Crystal record: MgLu (P-6m2)

The starting structure is that of HfZr (P-6m2), with Zr replaced by Lu and Hf replaced by Mg.

The geometry is from PBEsol (VASP, 450 eV cutoff) under symmetry constraints. Values from the machine-learned potential PET-MAD-S 1.6 follow a separate relaxation.

Computing times, on virtual CPUs of a shared server
Method | k-points | One run
PBEsol (VASP) | 13×13×7 | 39 s on 1 CPU
PET-MAD-S 1.6 | n/a | under 1 s on 1 CPU
One run is the wall time to compute the 2-atom cell from scratch, at fixed geometry with those k-points, plus any analysis of its bands, orbitals and charges, which differs between methods.

The density of states is a broadened average over interpolated bands, and can be 20% or more from the value at the Fermi level itself. In a related crystal, the density of states at E_F still moved on a denser k-mesh. The Fermi velocity is from interpolated bands, which at times puts it 10 to 20% too low.

Formation energy (eV/atom): PBEsol gives 0.093, PET-MAD-S 1.6 gives 0.059
Volume per atom (Å³): PBEsol gives 25.66, PET-MAD-S 1.6 gives 26.10
Bulk modulus (GPa): PET-MAD-S 1.6 gives 41
Density of states at E_F (states/eV per atom): PBEsol gives 1.23
Mean Fermi velocity (10⁵ m/s): PBEsol gives 3.3

It has no band gap in PBEsol, and the states at the Fermi level are mainly Lu d.

At 0 K, PET-MAD-S 1.6 finds no imaginary vibration in a supercell of 64 atoms. In PBEsol it is unstable against its elements.

The crystal is hexagonal (P-6m2). Its primitive cell in fractional coordinates:
a, b, c = 3.28, 3.28, 5.509 Å; α, β, γ = 90°, 90°, 120°
Mg 0.3333 0.6667 0.5
Lu 0 0 0